Relaxed structures: YbFe2

One point defect at a time was put into YbFe2: Yb-on-Fe antisite; Yb vacancy; N interstitial. The perfect cell has 24 atoms. Its lattice was held, and the atoms relaxed.

YbFe2 (Fd-3m), spin-polarized, relaxed in r2SCAN:
{"group": "Fd-3m", "origin": 2, "cell": {"a": 7.303}, "sites": [["Fe", "16d", 0, 0, 0.5], ["Yb", "8a", 0.125, 0.125, 0.125]]}

A neutral Yb vacancy in YbFe2 (Fd-3m), 24-atom cell, spin-polarized, relaxed in r2SCAN (doubtful):
{"group": "P-43m", "cell": {"a": 7.303}, "sites": [["Fe", "4e", 0.3774, 0.3774, 0.6226], ["Fe", "12i", 0.1366, 0.1366, 0.6043], ["Yb", "3c", 0, 0.5, 0.5], ["Yb", "4e", 0.2041, 0.2041, 0.2041]]}

A neutral Yb vacancy in YbFe2 (Fd-3m), 24-atom cell, spin-polarized, relaxed in PBEsol:
{"group": "P-43m", "cell": {"a": 7.016}, "sites": [["Fe", "4e", 0.3782, 0.3782, 0.6218], ["Fe", "12i", 0.1323, 0.1323, 0.6139], ["Yb", "3c", 0, 0.5, 0.5], ["Yb", "4e", 0.2173, 0.2173, 0.2173]]}
